Relaxed structures: Ti2ZnN

In Ti2ZnN, one Ti atom in 16 was replaced by Nb, W or Pb. All runs used one cell of 32 atoms, in which the atoms and the lattice relaxed.

Ti2ZnN (P63/mmc), relaxed in optPBE-vdW (VASP):
{"group": "P6_3/mmc", "cell": {"a": 3.033, "c": 13.395}, "sites": [["N", "2a", 0, 0, 0], ["Ti", "4f", "1/3", "2/3", 0.0844], ["Zn", "2d", "1/3", "2/3", 0.75]]}

Ti2ZnN (P63/mmc), relaxed in r2SCAN+rVV10 (our DFT code):
{"group": "P6_3/mmc", "cell": {"a": 2.996, "c": 13.268}, "sites": [["N", "2a", 0, 0, 0], ["Ti", "4f", "1/3", "2/3", 0.5849], ["Zn", "2c", "1/3", "2/3", 0.25]]}

Nb substituting for Ti in Ti2ZnN (P63/mmc), 1 in 16, relaxed in r2SCAN (our DFT code):
{"group": "P3m1", "cell": {"a": 6.016, "c": 13.338}, "sites": [["N", "1b", "1/3", "2/3", 0.0007], ["N", "1b", "1/3", "2/3", 0.4992], ["N", "3d", 0.3327, 0.1664, 0.0003], ["N", "3d", 0.3391, 0.1695, 0.4974], ["Nb", "1a", 0, 0, 0.5892], ["Ti", "1a", 0, 0, 0.914], ["Ti", "1c", "2/3", "1/3", 0.0851], ["Ti", "1c", "2/3", "1/3", 0.4135], ["Ti", "3d", 0.0001, 0.5001, 0.9166], ["Ti", "3d", 0.1661, 0.3323, 0.4148], ["Ti", "3d", 0.1663, 0.3327, 0.0847], ["Ti", "3d", 0.5001, 0.0003, 0.5844], ["Zn", "1a", 0, 0, 0.2499], ["Zn", "1c", "2/3", "1/3", 0.7507], ["Zn", "3d", 0.0027, 0.5014, 0.2495], ["Zn", "3d", 0.1694, 0.3389, 0.7516]]}

Nb substituting for Ti in Ti2ZnN (P63/mmc), 1 in 16, relaxed in PBEsol (our DFT code):
{"group": "P3m1", "cell": {"a": 5.979, "c": 13.246}, "sites": [["N", "1b", "1/3", "2/3", 0.0007], ["N", "1b", "1/3", "2/3", 0.4993], ["N", "3d", 0.3328, 0.1664, 0.0002], ["N", "3d", 0.3388, 0.1694, 0.4976], ["Nb", "1a", 0, 0, 0.5887], ["Ti", "1a", 0, 0, 0.9144], ["Ti", "1c", "2/3", "1/3", 0.0848], ["Ti", "1c", "2/3", "1/3", 0.4137], ["Ti", "3d", 0.0002, 0.5001, 0.9168], ["Ti", "3d", 0.1663, 0.3326, 0.415], ["Ti", "3d", 0.1663, 0.3327, 0.0845], ["Ti", "3d", 0.5001, 0.0001, 0.5842], ["Zn", "1a", 0, 0, 0.2499], ["Zn", "1c", "2/3", "1/3", 0.7506], ["Zn", "3d", 0.0025, 0.5013, 0.2495], ["Zn", "3d", 0.1695, 0.3389, 0.7515]]}

Nb substituting for Ti in Ti2ZnN (P63/mmc), 1 in 16, relaxed in optPBE-vdW (VASP):
{"group": "P3m1", "cell": {"a": 6.074, "c": 13.421}, "sites": [["N", "1b", "1/3", "2/3", 0.0007], ["N", "1b", "1/3", "2/3", 0.4993], ["N", "3d", 0.3328, 0.1664, 0.0002], ["N", "3d", 0.3388, 0.1694, 0.4975], ["Nb", "1a", 0, 0, 0.5884], ["Ti", "1a", 0, 0, 0.9144], ["Ti", "1c", "2/3", "1/3", 0.0849], ["Ti", "1c", "2/3", "1/3", 0.4138], ["Ti", "3d", 0.0002, 0.5001, 0.9167], ["Ti", "3d", 0.1663, 0.3325, 0.415], ["Ti", "3d", 0.1664, 0.3327, 0.0845], ["Ti", "3d", 0.5001, 0.0001, 0.5843], ["Zn", "1a", 0, 0, 0.2499], ["Zn", "1c", "2/3", "1/3", 0.7506], ["Zn", "3d", 0.0023, 0.5012, 0.2496], ["Zn", "3d", 0.1689, 0.3377, 0.7515]]}

Nb substituting for Ti in Ti2ZnN (P63/mmc), 1 in 16, relaxed in r2SCAN+rVV10 (our DFT code):
{"group": "P3m1", "cell": {"a": 6.0, "c": 13.299}, "sites": [["N", "1b", "1/3", "2/3", 0.0008], ["N", "1b", "1/3", "2/3", 0.4992], ["N", "3d", 0.3327, 0.1663, 0.0003], ["N", "3d", 0.339, 0.1695, 0.4973], ["Nb", "1a", 0, 0, 0.5896], ["Ti", "1a", 0, 0, 0.9136], ["Ti", "1c", "2/3", "1/3", 0.0854], ["Ti", "1c", "2/3", "1/3", 0.4132], ["Ti", "3d", 0.0001, 0.5001, 0.9163], ["Ti", "3d", 0.1661, 0.3323, 0.4144], ["Ti", "3d", 0.1663, 0.3327, 0.0851], ["Ti", "3d", 0.5001, 0.0003, 0.5847], ["Zn", "1a", 0, 0, 0.2498], ["Zn", "1c", "2/3", "1/3", 0.7507], ["Zn", "3d", 0.0026, 0.5013, 0.2495], ["Zn", "3d", 0.1698, 0.3395, 0.7516]]}

Nb substituting for Ti in Ti2ZnN (P63/mmc), 1 in 16, relaxed in HSE06 (our DFT code):
{"group": "P3m1", "cell": {"a": 6.006, "c": 13.373}, "sites": [["N", "1b", "1/3", "2/3", 0.0007], ["N", "1b", "1/3", "2/3", 0.4993], ["N", "3d", 0.3328, 0.1664, 0.0002], ["N", "3d", 0.34, 0.17, 0.4976], ["Nb", "1a", 0, 0, 0.5868], ["Ti", "1a", 0, 0, 0.9156], ["Ti", "1c", "2/3", "1/3", 0.0835], ["Ti", "1c", "2/3", "1/3", 0.4152], ["Ti", "3d", 0.0003, 0.5002, 0.918], ["Ti", "3d", 0.1659, 0.3317, 0.4168], ["Ti", "3d", 0.1665, 0.3329, 0.0832], ["Ti", "3d", 0.5003, 0.0005, 0.5827], ["Zn", "1a", 0, 0, 0.25], ["Zn", "1c", "2/3", "1/3", 0.7506], ["Zn", "3d", 0.0024, 0.5012, 0.2497], ["Zn", "3d", 0.1683, 0.3366, 0.7512]]}

W substituting for Ti in Ti2ZnN (P63/mmc), 1 in 16, relaxed in r2SCAN (our DFT code):
{"group": "P3m1", "cell": {"a": 5.991, "c": 13.335}, "sites": [["N", "1b", "1/3", "2/3", 0.5003], ["N", "1b", "1/3", "2/3", 0.9994], ["N", "3d", 0.3335, 0.1668, 0], ["N", "3d", 0.338, 0.169, 0.4983], ["Ti", "1a", 0, 0, 0.9156], ["Ti", "1c", "2/3", "1/3", 0.0846], ["Ti", "1c", "2/3", "1/3", 0.4149], ["Ti", "3d", 0.0003, 0.5001, 0.9148], ["Ti", "3d", 0.0003, 0.5002, 0.5867], ["Ti", "3d", 0.1663, 0.3327, 0.4151], ["Ti", "3d", 0.1668, 0.3337, 0.0847], ["W", "1a", 0, 0, 0.5857], ["Zn", "1a", 0, 0, 0.2499], ["Zn", "1c", "2/3", "1/3", 0.7515], ["Zn", "3d", 0.0011, 0.5005, 0.2498], ["Zn", "3d", 0.1603, 0.3207, 0.75]]}

W substituting for Ti in Ti2ZnN (P63/mmc), 1 in 16, relaxed in PBEsol (our DFT code):
{"group": "P3m1", "cell": {"a": 5.957, "c": 13.24}, "sites": [["N", "1b", "1/3", "2/3", 0.5003], ["N", "1b", "1/3", "2/3", 0.9995], ["N", "3d", 0.3335, 0.1668, 0], ["N", "3d", 0.338, 0.169, 0.4986], ["Ti", "1a", 0, 0, 0.9158], ["Ti", "1c", "2/3", "1/3", 0.0844], ["Ti", "1c", "2/3", "1/3", 0.4151], ["Ti", "3d", 0.0004, 0.5002, 0.9151], ["Ti", "3d", 0.0005, 0.5003, 0.5863], ["Ti", "3d", 0.1666, 0.3331, 0.4153], ["Ti", "3d", 0.1668, 0.3336, 0.0845], ["W", "1a", 0, 0, 0.5852], ["Zn", "1a", 0, 0, 0.2499], ["Zn", "1c", "2/3", "1/3", 0.7515], ["Zn", "3d", 0.001, 0.5005, 0.2498], ["Zn", "3d", 0.1608, 0.3215, 0.75]]}

W substituting for Ti in Ti2ZnN (P63/mmc), 1 in 16, relaxed in optPBE-vdW (VASP):
{"group": "P3m1", "cell": {"a": 6.05, "c": 13.419}, "sites": [["N", "1b", "1/3", "2/3", 0.5003], ["N", "1b", "1/3", "2/3", 0.9995], ["N", "3d", 0.3335, 0.1667, 0], ["N", "3d", 0.3382, 0.1691, 0.4983], ["Ti", "1a", 0, 0, 0.9156], ["Ti", "1c", "2/3", "1/3", 0.0844], ["Ti", "1c", "2/3", "1/3", 0.415], ["Ti", "3d", 0.0003, 0.5002, 0.9151], ["Ti", "3d", 0.0004, 0.5002, 0.5863], ["Ti", "3d", 0.1664, 0.3328, 0.4153], ["Ti", "3d", 0.1668, 0.3336, 0.0845], ["W", "1a", 0, 0, 0.5857], ["Zn", "1a", 0, 0, 0.2499], ["Zn", "1c", "2/3", "1/3", 0.7514], ["Zn", "3d", 0.0008, 0.5004, 0.2497], ["Zn", "3d", 0.1615, 0.323, 0.7502]]}

W substituting for Ti in Ti2ZnN (P63/mmc), 1 in 16, relaxed in r2SCAN+rVV10 (our DFT code):
{"group": "P3m1", "cell": {"a": 5.975, "c": 13.295}, "sites": [["N", "1b", "1/3", "2/3", 0.5004], ["N", "1b", "1/3", "2/3", 0.9994], ["N", "3d", 0.3335, 0.1668, 0], ["N", "3d", 0.338, 0.169, 0.4982], ["Ti", "1a", 0, 0, 0.9152], ["Ti", "1c", "2/3", "1/3", 0.085], ["Ti", "1c", "2/3", "1/3", 0.4145], ["Ti", "3d", 0.0002, 0.5001, 0.587], ["Ti", "3d", 0.0003, 0.5001, 0.9145], ["Ti", "3d", 0.1664, 0.3327, 0.4147], ["Ti", "3d", 0.1668, 0.3336, 0.0851], ["W", "1a", 0, 0, 0.586], ["Zn", "1a", 0, 0, 0.2499], ["Zn", "1c", "2/3", "1/3", 0.7515], ["Zn", "3d", 0.0011, 0.5006, 0.2498], ["Zn", "3d", 0.1606, 0.3213, 0.7501]]}

W substituting for Ti in Ti2ZnN (P63/mmc), 1 in 16, relaxed in HSE06 (our DFT code):
{"group": "P3m1", "cell": {"a": 5.97, "c": 13.405}, "sites": [["N", "1b", "1/3", "2/3", 0.5001], ["N", "1b", "1/3", "2/3", 0.9997], ["N", "3d", 0.3333, 0.1666, 0], ["N", "3d", 0.3381, 0.169, 0.498], ["Ti", "1a", 0, 0, 0.9164], ["Ti", "1c", "2/3", "1/3", 0.0831], ["Ti", "1c", "2/3", "1/3", 0.4163], ["Ti", "3d", 0, 0.5, 0.5851], ["Ti", "3d", 0.0004, 0.5002, 0.9165], ["Ti", "3d", 0.1658, 0.3316, 0.4165], ["Ti", "3d", 0.1667, 0.3334, 0.0833], ["W", "1a", 0, 0, 0.5854], ["Zn", "1a", 0, 0, 0.2497], ["Zn", "1c", "2/3", "1/3", 0.7517], ["Zn", "3d", 0.0017, 0.5009, 0.2498], ["Zn", "3d", 0.1619, 0.3238, 0.75]]}

Pb substituting for Ti in Ti2ZnN (P63/mmc), 1 in 16, relaxed in r2SCAN (our DFT code):
{"group": "P3m1", "cell": {"a": 6.039, "c": 13.564}, "sites": [["N", "1b", "1/3", "2/3", 0.0024], ["N", "1b", "1/3", "2/3", 0.495], ["N", "3d", 0.3327, 0.1664, 0.0023], ["N", "3d", 0.3501, 0.175, 0.4837], ["Pb", "1a", 0, 0, 0.6441], ["Ti", "1a", 0, 0, 0.9163], ["Ti", "1c", "2/3", "1/3", 0.0878], ["Ti", "1c", "2/3", "1/3", 0.3999], ["Ti", "3d", 0.1653, 0.3306, 0.4127], ["Ti", "3d", 0.1661, 0.3322, 0.0842], ["Ti", "3d", 0.5021, 0.0041, 0.9202], ["Ti", "3d", 0.5041, 0.0083, 0.5739], ["Zn", "1a", 0, 0, 0.2475], ["Zn", "1c", "2/3", "1/3", 0.7485], ["Zn", "3d", 0.0161, 0.508, 0.2462], ["Zn", "3d", 0.196, 0.392, 0.7629]]}

Pb substituting for Ti in Ti2ZnN (P63/mmc), 1 in 16, relaxed in PBEsol (our DFT code):
{"group": "P3m1", "cell": {"a": 6.004, "c": 13.455}, "sites": [["N", "1b", "1/3", "2/3", 0.0021], ["N", "1b", "1/3", "2/3", 0.4949], ["N", "3d", 0.3326, 0.1663, 0.0022], ["N", "3d", 0.3488, 0.1744, 0.4847], ["Pb", "1a", 0, 0, 0.6409], ["Ti", "1a", 0, 0, 0.9169], ["Ti", "1c", "2/3", "1/3", 0.087], ["Ti", "1c", "2/3", "1/3", 0.4011], ["Ti", "3d", 0.1656, 0.3313, 0.4129], ["Ti", "3d", 0.1661, 0.3322, 0.0841], ["Ti", "3d", 0.502, 0.004, 0.9204], ["Ti", "3d", 0.5034, 0.0068, 0.5738], ["Zn", "1a", 0, 0, 0.2476], ["Zn", "1c", "2/3", "1/3", 0.748], ["Zn", "3d", 0.0143, 0.5071, 0.2463], ["Zn", "3d", 0.1952, 0.3904, 0.7627]]}

Pb substituting for Ti in Ti2ZnN (P63/mmc), 1 in 16, relaxed in optPBE-vdW (VASP):
{"group": "P3m1", "cell": {"a": 6.099, "c": 13.678}, "sites": [["N", "1b", "1/3", "2/3", 0.0026], ["N", "1b", "1/3", "2/3", 0.4947], ["N", "3d", 0.3325, 0.1663, 0.0027], ["N", "3d", 0.3502, 0.1751, 0.4831], ["Pb", "1a", 0, 0, 0.6412], ["Ti", "1a", 0, 0, 0.9171], ["Ti", "1c", "2/3", "1/3", 0.0875], ["Ti", "1c", "2/3", "1/3", 0.3999], ["Ti", "3d", 0.1653, 0.3307, 0.4126], ["Ti", "3d", 0.1661, 0.3323, 0.0842], ["Ti", "3d", 0.5022, 0.0045, 0.9211], ["Ti", "3d", 0.5041, 0.0083, 0.5729], ["Zn", "1a", 0, 0, 0.2474], ["Zn", "1c", "2/3", "1/3", 0.7482], ["Zn", "3d", 0.0135, 0.5067, 0.2461], ["Zn", "3d", 0.1946, 0.3891, 0.7643]]}

Pb substituting for Ti in Ti2ZnN (P63/mmc), 1 in 16, relaxed in r2SCAN+rVV10 (our DFT code):
{"group": "P3m1", "cell": {"a": 6.023, "c": 13.509}, "sites": [["N", "1b", "1/3", "2/3", 0.0023], ["N", "1b", "1/3", "2/3", 0.4951], ["N", "3d", 0.3327, 0.1663, 0.0021], ["N", "3d", 0.3497, 0.1748, 0.4841], ["Pb", "1a", 0, 0, 0.6434], ["Ti", "1a", 0, 0, 0.9156], ["Ti", "1c", "2/3", "1/3", 0.088], ["Ti", "1c", "2/3", "1/3", 0.4001], ["Ti", "3d", 0.1653, 0.3307, 0.4126], ["Ti", "3d", 0.1661, 0.3322, 0.0845], ["Ti", "3d", 0.5021, 0.0041, 0.9197], ["Ti", "3d", 0.5039, 0.0078, 0.5747], ["Zn", "1a", 0, 0, 0.2476], ["Zn", "1c", "2/3", "1/3", 0.7486], ["Zn", "3d", 0.0158, 0.5079, 0.2463], ["Zn", "3d", 0.196, 0.392, 0.7624]]}

Pb substituting for Ti in Ti2ZnN (P63/mmc), 1 in 16, relaxed in HSE06 (our DFT code):
{"group": "P3m1", "cell": {"a": 6.022, "c": 13.619}, "sites": [["N", "1b", "1/3", "2/3", 0.0021], ["N", "1b", "1/3", "2/3", 0.4945], ["N", "3d", 0.3326, 0.1663, 0.0021], ["N", "3d", 0.3509, 0.1755, 0.4841], ["Pb", "1a", 0, 0, 0.6402], ["Ti", "1a", 0, 0, 0.9189], ["Ti", "1c", "2/3", "1/3", 0.0853], ["Ti", "1c", "2/3", "1/3", 0.4019], ["Ti", "3d", 0.1657, 0.3315, 0.4144], ["Ti", "3d", 0.1661, 0.3321, 0.0828], ["Ti", "3d", 0.502, 0.004, 0.9213], ["Ti", "3d", 0.5032, 0.0065, 0.5728], ["Zn", "1a", 0, 0, 0.2479], ["Zn", "1c", "2/3", "1/3", 0.7476], ["Zn", "3d", 0.0118, 0.5059, 0.2461], ["Zn", "3d", 0.1935, 0.3871, 0.7635]]}
